WPtCu (P-6m2)

This crystal was built from NbPtCu (P-6m2) by replacing Nb by W.

Method
The geometry is from r2SCAN (our DFT code, 500 eV cutoff) under symmetry constraints. Values from PBEsol (our DFT code) follow a separate relaxation.

Computing times, on virtual CPUs of a shared Intel Xeon server
Method | k-points | One run
r2SCAN (our DFT code) | 9×9×13 | 32 s on 1 CPU
PBEsol (our DFT code) | 9×9×13 | 23 s on 1 CPU
SCAN+rVV10 (VASP) | 9×9×13 | not given
r2SCAN+SOC (our DFT code) | 9×9×13 | 54 s on 1 CPU
HSE06 (our DFT code) | 7×7×11 | 41 s on 2 CPUs
One run is the wall time to compute the 3-atom cell from scratch, at fixed geometry with those k-points, plus any analysis of its bands, orbitals and charges, which differs between methods.

The plasma energy is the unscreened one, from the bands' slopes on the Fermi surface, which was sampled on a fine grid of its own, and not on the k-mesh. It is not the plasmon's energy, which is shifted by transitions between bands. Among metals that have been measured, Drude fits to optical data mostly come within 10% of such values for simple and noble metals. They are up to about 40% lower for transition metals and their compounds, and lower still for strongly correlated ones. The mean over directions is a root mean square, and can be far from the value in any one direction: here the values in the basal plane and along c differ by a factor of up to 1.8. Spin-orbit coupling can matter with Pt and W: in tests on metals with 5d elements, it lowered the plasma energy by 5% typically and 17% at most. The resistivity is only the part that phonons cause in a perfect, ordered crystal, by the Boltzmann equation with harmonic phonons and no thermal expansion. In tests, half of 74 compounds measured 1.1 to 2 times r2SCAN's value, or 1.2 to 2.1 times PBEsol's, in part from their defects. A quarter measured more, carbides often several times as much, and a few about a third less than was computed. Spin-orbit coupling is left out, and can matter with Pt or W: in tests with Ta, W, Re, Ir and Pt, leaving it out put the resistivity 4 to 36% low. The mean over directions is the inverse of the mean conductivity, and is near a polycrystal's value. A review of the runs doubts the resistivity from phonons at 300 K (mean over directions) from PBEsol (our DFT code) and r2SCAN (our DFT code), as the k-mesh, or the interpolation on it, may be too coarse.

Structure
The crystal is hexagonal, P-6m2 (No. 187), with a = 4.292 Å, c = 2.650 Å. Its sites are Cu 1f (2/3, 1/3, 1/2); W 1a (0, 0, 0); Pt 1d (1/3, 2/3, 1/2).

Properties
Method | Formation energy (eV/atom) | Volume per atom (Å³) | Resistivity from phonons at 300 K (mean over directions), in μΩ cm | Drude plasma energy (mean over directions), in eV
r2SCAN | −0.047 | 14.09 | n/a | 5.53
PBEsol | −0.080 | 13.92 | 15.3 | 5.55

It has no band gap in r2SCAN. It has none in HSE06 either.

Stability
At 0 K, r2SCAN finds an imaginary vibration in a supercell of 288 atoms, which may only come from too few k-points, though PBEsol finds no imaginary vibration in a supercell of 240 atoms.